Relaxed structures: Fe3Ni2

Films of Fe3Ni2 with (010) faces were cut to different thicknesses. Each has the bulk's composition, and bare surfaces. Indices refer to the conventional cell of the ordered crystal (Fmmm). On the tetragonal axes of the simpler crystal in which Fe and Ni aren't told apart, (010) is of the type {110}. The in-plane lattice was held at the bulk's, and all atoms relaxed.

The (010) surface of Fe3Ni2 (Fmmm), 3.8 Å film, spin-polarized, relaxed in PBE:
10
Lattice="9.7075 -0.0039 0 -0.4995 3.0778 0 0 0 14.9092" pbc="T T F"
Fe 1.932 0.314 6.521
Fe -0.25 1.539 6.516
Fe 7.276 2.76 6.521
Ni 5.659 0.918 6.571
Ni 3.549 2.155 6.571
Ni 3.799 0.617 8.338
Ni 5.409 2.457 8.338
Fe 0 0 8.394
Fe 7.526 1.221 8.388
Fe 1.682 1.852 8.388

The (010) surface of Fe3Ni2 (Fmmm), 5.7 Å film, spin-polarized, relaxed in PBE:
15
Lattice="9.7075 -0.0039 0 -0.4995 3.0778 0 0 0 16.8185" pbc="T T F"
Fe 1.936 0.314 6.485
Fe -0.25 1.539 6.481
Fe 7.272 2.76 6.485
Ni 5.667 0.92 6.588
Ni 3.541 2.154 6.588
Fe 0 0 8.409
Ni 3.792 0.615 8.409
Fe 7.537 1.223 8.409
Fe 1.671 1.851 8.409
Ni 5.416 2.459 8.409
Ni 5.667 0.92 10.23
Ni 3.541 2.154 10.23
Fe 1.936 0.314 10.334
Fe -0.25 1.539 10.338
Fe 7.272 2.76 10.334

The (010) surface of Fe3Ni2 (Fmmm), 7.6 Å film, spin-polarized, relaxed in PBE:
20
Lattice="9.7075 -0.0039 0 -0.4995 3.0778 0 0 0 18.7277" pbc="T T F"
Fe 1.947 0.316 6.479
Fe -0.25 1.539 6.478
Fe 7.261 2.758 6.479
Ni 5.653 0.918 6.598
Ni 3.555 2.156 6.598
Fe 0 0 8.381
Ni 3.792 0.615 8.424
Fe 7.527 1.222 8.389
Fe 1.681 1.852 8.389
Ni 5.416 2.458 8.424
Fe 1.931 0.313 10.339
Ni 5.666 0.92 10.304
Fe -0.25 1.539 10.347
Ni 3.542 2.154 10.304
Fe 7.277 2.76 10.339
Ni 3.804 0.617 12.129
Ni 5.404 2.456 12.129
Fe 0 0 12.25
Fe 7.511 1.219 12.249
Fe 1.697 1.855 12.249
